Relaxed structures: Ga6AlP3As4

In Ga6AlP3As4, one Ga atom in 12 (site 1 of 6) was replaced by Zn or Ge. All runs used one cell of 28 atoms, in which the atoms and the lattice relaxed.

Ga6AlP3As4 (Imm2), relaxed in LDA (GPAW):
{"group": "Imm2", "cell": {"a": 3.922, "b": 3.923, "c": 38.826}, "sites": [["Al", "2a", 0, 0, 0.5707], ["As", "2b", 0, 0.5, 0.0341], ["As", "2b", 0, 0.5, 0.181], ["As", "2b", 0, 0.5, 0.6075], ["As", "2b", 0, 0.5, 0.8918], ["Ga", "2a", 0, 0, 0.1444], ["Ga", "2a", 0, 0, 0.2864], ["Ga", "2a", 0, 0, 0.4284], ["Ga", "2a", 0, 0, 0.7178], ["Ga", "2a", 0, 0, 0.8551], ["Ga", "2a", 0, 0, 0.9972], ["P", "2b", 0, 0.5, 0.3208], ["P", "2b", 0, 0.5, 0.4628], ["P", "2b", 0, 0.5, 0.7521]]}

Ga6AlP3As4 (Imm2), relaxed in r2SCAN+D3(BJ)-ATM+SOC (our DFT code):
{"group": "Imm2", "cell": {"a": 3.927, "b": 3.928, "c": 38.893}, "sites": [["Al", "2b", 0, 0.5, 0.5707], ["As", "2a", 0, 0, 0.0339], ["As", "2a", 0, 0, 0.1812], ["As", "2a", 0, 0, 0.6076], ["As", "2a", 0, 0, 0.8917], ["Ga", "2b", 0, 0.5, 0.1445], ["Ga", "2b", 0, 0.5, 0.2865], ["Ga", "2b", 0, 0.5, 0.4284], ["Ga", "2b", 0, 0.5, 0.718], ["Ga", "2b", 0, 0.5, 0.855], ["Ga", "2b", 0, 0.5, 0.997], ["P", "2a", 0, 0, 0.3207], ["P", "2a", 0, 0, 0.4627], ["P", "2a", 0, 0, 0.7522]]}

Ga6AlP3As4 (Imm2), relaxed in HSE06 (our DFT code):
{"group": "Imm2", "cell": {"a": 3.951, "b": 3.951, "c": 39.133}, "sites": [["Al", "2a", 0, 0, 0.5707], ["As", "2b", 0, 0.5, 0.034], ["As", "2b", 0, 0.5, 0.1811], ["As", "2b", 0, 0.5, 0.6075], ["As", "2b", 0, 0.5, 0.8917], ["Ga", "2a", 0, 0, 0.1444], ["Ga", "2a", 0, 0, 0.2865], ["Ga", "2a", 0, 0, 0.4285], ["Ga", "2a", 0, 0, 0.7179], ["Ga", "2a", 0, 0, 0.855], ["Ga", "2a", 0, 0, 0.9971], ["P", "2b", 0, 0.5, 0.3207], ["P", "2b", 0, 0.5, 0.4628], ["P", "2b", 0, 0.5, 0.7522]]}

Zn substituting for Ga (site 1 of 6) in Ga6AlP3As4 (Imm2), 1 in 12, relaxed in r2SCAN (our DFT code):
28
Lattice="3.9305 -3.9192 0 3.9314 3.9201 0 -1.9657 -1.9601 19.6489" pbc="T T T"
Ga 0 0 0.134
Zn 3.931 0 0.163
P 1.963 0 1.47
P 5.899 0.001 1.47
Ga 1.965 -1.96 2.794
Ga 1.966 1.96 2.794
As 3.931 -1.95 4.262
As 3.931 1.951 4.262
Ga 0 0 5.692
Ga 3.931 0 5.708
P 1.962 0.001 7.048
P 5.9 0 7.048
Ga 1.965 -1.96 8.39
Ga 1.966 1.96 8.391
P 3.93 -1.958 9.735
P 3.932 1.959 9.735
Ga 0 0 11.077
Ga 3.931 0 11.079
As 1.965 -3.922 12.52
As 1.965 0.003 12.52
Ga 1.965 -1.96 13.961
Ga 1.966 1.96 13.974
As 0.007 -1.96 15.408
As 3.924 -1.959 15.408
Al 0 0 16.882
Al 3.931 0 16.882
As 1.965 -3.907 18.315
As 1.965 -0.013 18.315

Zn substituting for Ga (site 1 of 6) in Ga6AlP3As4 (Imm2), 1 in 12, relaxed in PBEsol (our DFT code):
28
Lattice="3.9239 -3.9154 0 3.9233 3.9148 0 -1.9616 -1.9574 19.5824" pbc="T T T"
Ga 0 0 0.132
Zn 3.924 0 0.17
P 1.964 0 1.456
P 5.883 -0.001 1.456
Ga 1.962 -1.958 2.777
Ga 1.962 1.957 2.777
As 3.924 -1.949 4.241
As 3.924 1.948 4.241
Ga 0 0 5.669
Ga 3.924 0 5.686
P 1.958 0 7.02
P 5.889 -0.001 7.02
Ga 1.962 -1.958 8.357
Ga 1.962 1.957 8.358
P 3.923 -1.957 9.697
P 3.924 1.956 9.697
Ga 0 0 11.033
Ga 3.924 0 11.035
As 1.963 -3.918 12.476
As 1.961 0.003 12.476
Ga 1.962 -1.958 13.916
Ga 1.962 1.957 13.928
As 0.006 -1.958 15.362
As 3.917 -1.958 15.362
Al 0 0 16.839
Al 3.924 0 16.839
As 1.962 -3.892 18.275
As 1.962 -0.023 18.275

Zn substituting for Ga (site 1 of 6) in Ga6AlP3As4 (Imm2), 1 in 12, relaxed in LDA (GPAW):
28
Lattice="3.9076 -3.9013 0 3.9074 3.901 0 -1.9537 -1.9505 19.5038" pbc="T T T"
Ga 0 0 0.114
Zn 3.907 0 0.156
P 1.969 0 1.429
P 5.846 0 1.429
Ga 1.954 -1.951 2.755
Ga 1.954 1.951 2.756
As 3.907 -1.944 4.211
As 3.908 1.944 4.211
Ga 0 0 5.635
Ga 3.907 0 5.648
P 1.951 0 6.986
P 5.864 0 6.986
Ga 1.954 -1.951 8.325
Ga 1.954 1.951 8.326
P 3.907 -1.95 9.668
P 3.908 1.95 9.668
Ga 0 0 11.006
Ga 3.907 0 11.008
As 1.954 -3.903 12.442
As 1.953 0.002 12.442
Ga 1.954 -1.951 13.877
Ga 1.954 1.951 13.885
As 0.004 -1.951 15.317
As 3.903 -1.951 15.317
Al 0 0 16.776
Al 3.907 0 16.776
As 1.954 -3.867 18.2
As 1.954 -0.034 18.2

Zn substituting for Ga (site 1 of 6) in Ga6AlP3As4 (Imm2), 1 in 12, relaxed in r2SCAN+D3(BJ)-ATM+SOC (our DFT code):
28
Lattice="3.9155 -3.905 0 3.9179 3.9075 0 -1.959 -1.9537 19.5647" pbc="T T T"
Ga 0 0 0.132
Zn 3.917 0.001 0.163
P 1.957 0.001 1.461
P 5.877 0.002 1.461
Ga 1.958 -1.953 2.78
Ga 1.959 1.954 2.78
As 3.916 -1.943 4.242
As 3.917 1.945 4.242
Ga 0 0 5.666
Ga 3.917 0.001 5.683
P 1.955 0.001 7.016
P 5.879 0.002 7.016
Ga 1.958 -1.953 8.353
Ga 1.959 1.954 8.354
P 3.915 -1.951 9.693
P 3.918 1.953 9.693
Ga 0 0 11.029
Ga 3.917 0.001 11.031
As 1.958 -3.909 12.466
As 1.958 0.004 12.466
Ga 1.958 -1.953 13.902
Ga 1.959 1.954 13.915
As 0.006 -1.953 15.344
As 3.909 -1.952 15.344
Al 0 0 16.813
Al 3.917 0.001 16.813
As 1.957 -3.892 18.24
As 1.958 -0.014 18.24

Zn substituting for Ga (site 1 of 6) in Ga6AlP3As4 (Imm2), 1 in 12, relaxed in HSE06 (our DFT code):
28
Lattice="3.9336 -3.924 0 3.9354 3.9258 0 -1.9677 -1.9629 19.7619" pbc="T T T"
Ga 0 0 0.137
Zn 3.934 0.001 0.162
P 1.958 0 1.492
P 5.911 0.001 1.492
Ga 1.967 -1.962 2.818
Ga 1.968 1.963 2.818
As 3.934 -1.952 4.299
As 3.935 1.953 4.299
Ga 0 0 5.733
Ga 3.934 0.001 5.751
P 1.963 0.001 7.095
P 5.906 0.001 7.095
Ga 1.967 -1.962 8.442
Ga 1.968 1.963 8.443
P 3.933 -1.96 9.792
P 3.936 1.962 9.792
Ga 0 0 11.139
Ga 3.934 0.001 11.141
As 1.967 -3.928 12.588
As 1.967 0.004 12.588
Ga 1.967 -1.962 14.032
Ga 1.968 1.963 14.048
As 0.008 -1.963 15.49
As 3.925 -1.961 15.49
Al 0 0 16.961
Al 3.934 0.001 16.961
As 1.966 -3.918 18.403
As 1.967 -0.006 18.403

Ge substituting for Ga (site 1 of 6) in Ga6AlP3As4 (Imm2), 1 in 12, relaxed in r2SCAN (our DFT code):
28
Lattice="3.9691 -3.9458 0 3.9678 3.9445 0 -1.9839 -1.9722 19.4791" pbc="T T T"
Ga 0 0 0.143
Ge 3.968 -0.001 0.137
P 1.945 0 1.466
P 5.992 -0.001 1.466
Ga 1.985 -1.973 2.803
Ga 1.984 1.972 2.804
As 3.968 -1.969 4.218
As 3.969 1.968 4.218
Ga 0 0 5.653
Ga 3.968 -0.001 5.665
P 1.982 0 6.98
P 5.955 -0.002 6.98
Ga 1.985 -1.973 8.317
Ga 1.984 1.972 8.32
P 3.967 -1.972 9.648
P 3.969 1.971 9.648
Ga 0 0 10.983
Ga 3.968 -0.001 10.986
As 1.986 -3.949 12.412
As 1.984 0.003 12.412
Ga 1.985 -1.973 13.837
Ga 1.984 1.972 13.847
As 0.002 -1.973 15.284
As 3.967 -1.973 15.284
Al 0 0 16.714
Al 3.968 -0.001 16.715
As 1.985 -3.981 18.144
As 1.984 0.035 18.144

Ge substituting for Ga (site 1 of 6) in Ga6AlP3As4 (Imm2), 1 in 12, relaxed in PBEsol (our DFT code):
28
Lattice="3.9638 -3.9433 0 3.9615 3.9411 0 -1.9808 -1.9705 19.4293" pbc="T T T"
Ge 3.963 -0.001 0.14
Ga 0 0 0.154
P 1.954 -0.001 1.461
P 5.971 -0.001 1.461
Ga 1.982 -1.972 2.795
Ga 1.981 1.971 2.795
As 3.963 -1.973 4.208
As 3.962 1.97 4.208
Ga 0 0 5.646
Ga 3.963 -0.001 5.648
P 1.981 0 6.962
P 5.944 -0.002 6.962
Ga 1.982 -1.972 8.294
Ga 1.981 1.971 8.295
P 3.962 -1.971 9.618
P 3.963 1.969 9.618
Ga 0 0 10.947
Ga 3.963 -0.001 10.949
As 1.983 -3.944 12.376
As 1.981 0 12.376
Ga 1.982 -1.972 13.802
Ga 1.981 1.971 13.805
As -0.001 -1.971 15.245
As 3.964 -1.972 15.245
Al 0 0 16.675
Al 3.963 -0.001 16.675
As 1.983 -3.974 18.111
As 1.981 0.03 18.111

Ge substituting for Ga (site 1 of 6) in Ga6AlP3As4 (Imm2), 1 in 12, relaxed in LDA (GPAW):
28
Lattice="3.9498 -3.9289 0 3.9464 3.9255 0 -1.9732 -1.9627 19.3551" pbc="T T T"
Ga 0 0 0.131
Ge 3.948 -0.002 0.134
P 1.952 -0.001 1.44
P 5.944 -0.003 1.44
Ga 1.975 -1.964 2.778
Ga 1.973 1.963 2.779
As 3.948 -1.967 4.183
As 3.948 1.963 4.183
Ga 0 0 5.615
Ga 3.948 -0.002 5.615
P 1.974 -0.001 6.932
P 5.922 -0.003 6.932
Ga 1.975 -1.964 8.266
Ga 1.973 1.963 8.267
P 3.948 -1.965 9.591
P 3.948 1.961 9.591
Ga 0 0 10.922
Ga 3.948 -0.002 10.924
As 1.976 -3.928 12.342
As 1.974 -0.001 12.342
Ga 1.975 -1.964 13.765
Ga 1.973 1.963 13.762
As -0.003 -1.964 15.198
As 3.953 -1.965 15.198
Al 0 0 16.611
Al 3.948 -0.002 16.612
As 1.976 -3.948 18.033
As 1.974 0.019 18.033

Ge substituting for Ga (site 1 of 6) in Ga6AlP3As4 (Imm2), 1 in 12, relaxed in r2SCAN+D3(BJ)-ATM+SOC (our DFT code):
28
Lattice="3.9542 -3.9293 0 3.9538 3.929 0 -1.9769 -1.9645 19.4021" pbc="T T T"
Ga 0 0 0.143
Ge 3.954 0 0.141
P 1.938 0 1.459
P 5.97 -0.001 1.459
Ga 1.977 -1.965 2.791
Ga 1.977 1.965 2.792
As 3.954 -1.961 4.201
As 3.954 1.961 4.201
Ga 0 0 5.631
Ga 3.954 0 5.642
P 1.975 0.001 6.951
P 5.933 -0.001 6.951
Ga 1.977 -1.965 8.284
Ga 1.977 1.965 8.286
P 3.953 -1.964 9.609
P 3.955 1.963 9.609
Ga 0 0 10.939
Ga 3.954 0 10.941
As 1.978 -3.932 12.363
As 1.976 0.003 12.363
Ga 1.977 -1.965 13.784
Ga 1.977 1.965 13.791
As 0.001 -1.965 15.224
As 3.953 -1.965 15.224
Al 0 0 16.65
Al 3.954 0 16.65
As 1.977 -3.961 18.074
As 1.977 0.032 18.074

Ge substituting for Ga (site 1 of 6) in Ga6AlP3As4 (Imm2), 1 in 12, relaxed in HSE06 (our DFT code):
28
Lattice="3.9788 -3.9534 0 3.9772 3.9519 0 -1.9886 -1.9759 19.5199" pbc="T T T"
Ga 0 0 0.141
Ge 3.978 -0.001 0.134
P 1.952 0 1.46
P 6.004 -0.001 1.46
Ga 1.989 -1.977 2.803
Ga 1.989 1.976 2.804
As 3.978 -1.973 4.223
As 3.978 1.972 4.223
Ga 0 0 5.662
Ga 3.978 -0.001 5.674
P 1.987 0 6.994
P 5.969 -0.002 6.994
Ga 1.989 -1.977 8.335
Ga 1.989 1.976 8.338
P 3.977 -1.976 9.669
P 3.979 1.974 9.669
Ga 0 0 11.009
Ga 3.978 -0.001 11.011
As 1.99 -3.957 12.442
As 1.988 0.003 12.442
Ga 1.989 -1.977 13.871
Ga 1.989 1.976 13.884
As 0.003 -1.977 15.322
As 3.976 -1.977 15.322
Al 0 0 16.753
Al 3.978 -0.001 16.754
As 1.99 -3.986 18.183
As 1.989 0.032 18.183
